Computed properties of Zn2Al3 (P-3m1)

This crystal was built from Pd2Al3 (P-3m1) by replacing Pd by Zn.

How was it computed?
r2SCAN: meta-GGA DFT (VASP), gave the structure
RPA@r2SCAN: random-phase approximation (VASP), at the r2SCAN geometry
PET-OMat-S: machine-learned potential, relaxed for itself
LDA: plane-wave DFT (VASP), relaxed for itself

Computing times, on virtual CPUs of a shared Intel Xeon server
Method | k-points | One run
r2SCAN (VASP) | 9×9×7 | not given
r2SCAN (GPAW) | 9×9×7 | 2.2 min on 2 CPUs
LDA (VASP) | 9×9×7 | not given
r2SCAN+SOC (VASP) | 9×9×7 | not given
TPSS (VASP) | 9×9×7 | not given
mBEEF (VASP) | 9×9×7 | not given
HSE06 (VASP) | 8×8×6 | not given
HSE12s (VASP) | 8×8×6 | not given
RPA@r2SCAN (VASP) | n/a | not given
PET-OMat-S | n/a | under 1 s on 1 CPU
One run is the wall time to compute the 5-atom cell from scratch, at fixed geometry with those k-points, plus any analysis of its bands, orbitals and charges, which differs between methods. HSE06 (VASP) takes its exact exchange from every second k-point along each axis. The RPA's time for a cell covers about twenty starts of its program, on the primitive cell and several k-meshes, which count as one run.

A machine-learned potential finds that this structure, once disturbed, distorts and gains at least 35 meV per atom. The RPA's numerical error is about 5 meV per atom in a crystal with a clear gap and 15 in one without, or at times three times that, so it doesn't resolve smaller differences. The density of states is a broadened average over interpolated bands, and can be 20% or more from the value at the Fermi level itself.

Where are the atoms?
Trigonal, P-3m1 (No. 164), with a = 4.140 Å, c = 5.808 Å
Al 1a (0, 0, 0), 2d (2/3, 1/3, 0.352)
Zn 2d (1/3, 2/3, 0.198)

What does the calculation predict?
Method | Formation energy (eV/atom) | Volume per atom (Å³) | Density of states at E_F (states/eV per atom)
r2SCAN | 0.155 | 17.24 | 0.37
RPA@r2SCAN | 0.180 | n/a | n/a
PET-OMat-S | 0.122 | 17.67 | n/a
LDA | 0.121 | 16.77 | 0.39

It has no band gap in r2SCAN. It has none in HSE06 or HSE12s either.

What is known of its stability?
At 0 K, PET-OMat-S finds it unstable against strain. In r2SCAN it is unstable against its elements.